Crystal record: CoNi4Al5 (P4/m)

The starting structure is that of NiAl (Pm-3m), with 1/5 of the Ni replaced by Co in one ordered arrangement.

We optimised the atoms and lattice with plane-wave PBE, keeping the symmetry. For comparison we relaxed it with the machine-learned potential MACE-MPA-0.

Computing times, on virtual CPUs of a shared Intel Xeon (Granite Rapids) server
Method | k-points | One run
PBE | 5×5×12 | 49 s on 4 CPUs
MACE-MPA-0 | n/a | under 1 s on 1 CPU
One run is the wall time to compute the 10-atom cell from scratch, at fixed geometry with those k-points, plus any analysis of its bands, orbitals and charges, which differs between methods.

The density of states is a broadened average over interpolated bands, and can be 20% or more from the value at the Fermi level itself. The spins were started parallel, and another order may lie lower.

Property | PBE | MACE-MPA-0
Formation energy (eV/atom) | −0.637 | −0.645
Spin moment per atom (μB) | 0.03 | n/a
Volume per atom (Å³) | 12.02 | 11.93
Bulk modulus (GPa) | n/a | 174
Density of states at E_F (states/eV per atom) | 0.50 | n/a
Highest phonon at Γ (cm⁻¹) | 352 | 344

It has no band gap in PBE, and the states at the Fermi level are mainly Ni d and Co d.

At 0 K, PBE finds no imaginary vibration at the zone centre.

The crystal is tetragonal (P4/m). Its primitive cell in POSCAR format:
CoNi4Al5
1.0
6.4675 0 0
0 6.4675 0
0 0 2.8734
Al Co Ni
5 1 4
Direct
0.0985 0.7025 0.5
0.2975 0.0985 0.5
0.5 0.5 0.5
0.7025 0.9015 0.5
0.9015 0.2975 0.5
0 0 0
0.2008 0.3996 0
0.3996 0.7992 0
0.6004 0.2008 0
0.7992 0.6004 0